Relaxed structures: Ti2RuAl3

The amount of Ge in Ti2RuAl3 was varied, by putting it in place of one Al atom (next to 6 Al and 6 Ti) in cells of 24 and 12 atoms. In each cell the atoms and the lattice relaxed.

Ti2RuAl3 (I-4m2), relaxed in MS2 (VASP):
{"group": "I-4m2", "cell": {"a": 4.054, "c": 22.544}, "sites": [["Al", "4e", 0, 0, 0.2496], ["Al", "4e", 0, 0, 0.4281], ["Al", "4f", 0, 0.5, 0.1581], ["Ru", "4f", 0, 0.5, 0.502], ["Ti", "4e", 0, 0, 0.0705], ["Ti", "4f", 0, 0.5, 0.6659]]}

Ge substituting for Al (next to 6 Al and 6 Ti) in Ti2RuAl3 (I-4m2), 8.33% Ge, relaxed in PBEsol (VASP):
24
Lattice="-4.0175 4.021 0 -4.0175 -4.021 0 2.0087 2.0105 11.3443" pbc="T T T"
Ru -4.018 -2.01 0.048
Ru -4.018 2.011 0.032
Ti -4.019 0.006 1.595
Ti -4.016 4.016 1.595
Al -2.01 -2.011 1.659
Al -2.007 2.011 1.659
Al -6.026 0 3.603
Al -2.009 0 3.597
Ti -4.018 -2.01 3.771
Ti -4.018 2.011 3.772
Al -2.009 -1.999 5.658
Al -4.02 0 5.653
Al -2.009 1.999 5.658
Al -4.015 4.021 5.653
Ti -4.018 2.011 7.564
Ti 0 2.01 7.564
Al -2.009 0 7.733
Ge -2.009 4.021 7.805
Al -3.991 0 9.708
Al -0.027 0 9.708
Ti -6.027 1.998 9.742
Ti -2.008 2.023 9.742
Ru -4.018 2.011 11.307
Ru 0 2.01 11.309

Ge substituting for Al (next to 6 Al and 6 Ti) in Ti2RuAl3 (I-4m2), 8.33% Ge, relaxed in MS2 (VASP):
24
Lattice="-4.0512 4.0521 0 -4.0517 -4.0526 0 2.0259 2.0263 11.2666" pbc="T T T"
Ru -4.051 2.026 0.037
Ru -4.052 -2.026 0.057
Al -2.027 -2.024 1.624
Ti -4.054 0.007 1.588
Al -2.024 2.024 1.624
Ti -4.048 4.045 1.588
Al -6.077 0 3.557
Al -2.026 0 3.559
Ti -4.052 -2.026 3.736
Ti -4.051 2.026 3.738
Al -2.026 -2.021 5.622
Al -4.056 -0.001 5.612
Al -2.025 2.021 5.622
Al -4.047 4.053 5.612
Ti -4.051 2.026 7.523
Ti 0 2.026 7.525
Al -2.026 0 7.694
Ge -2.025 4.052 7.77
Al -4.017 -0.002 9.667
Al -0.035 0.002 9.667
Ti -6.072 2.007 9.668
Ti -2.03 2.045 9.668
Ru -4.051 2.026 11.22
Ru 0 2.026 11.219

Ge substituting for Al (next to 6 Al and 6 Ti) in Ti2RuAl3 (I-4m2), 16.7% Ge, relaxed in PBEsol (VASP):
12
Lattice="0 -4.012 0 -4.0062 0 0 2.0031 -2.006 -11.3817" pbc="T T T"
Ru -2.003 -4.012 -11.347
Ti -2.003 -2.006 -9.781
Al 0 -4.012 -9.711
Al 0 -2.006 -7.776
Ti -2.003 -4.012 -7.594
Al 0 -4.012 -5.727
Al -2.003 -2.006 -5.726
Ti -2.003 -4.012 -3.805
Ge 0 -2.006 -3.563
Ti 0 -4.012 -1.614
Al -2.003 -2.006 -1.619
Ru -2.003 -4.012 -0.027

Ge substituting for Al (next to 6 Al and 6 Ti) in Ti2RuAl3 (I-4m2), 16.7% Ge, relaxed in MS2 (VASP):
12
Lattice="0 -4.0378 0 -4.0433 0 0 2.0216 -2.0189 -11.3122" pbc="T T T"
Ru -2.022 -4.038 -11.27
Al 0 -4.038 -9.675
Ti -2.022 -2.019 -9.715
Al 0 -2.019 -7.745
Ti -2.022 -4.038 -7.557
Al 0 -4.038 -5.693
Al -2.022 -2.019 -5.694
Ti -2.022 -4.038 -3.772
Ge 0 -2.019 -3.526
Ti 0 -4.038 -1.606
Al -2.022 -2.019 -1.582
Ru -2.022 -4.038 -0.038
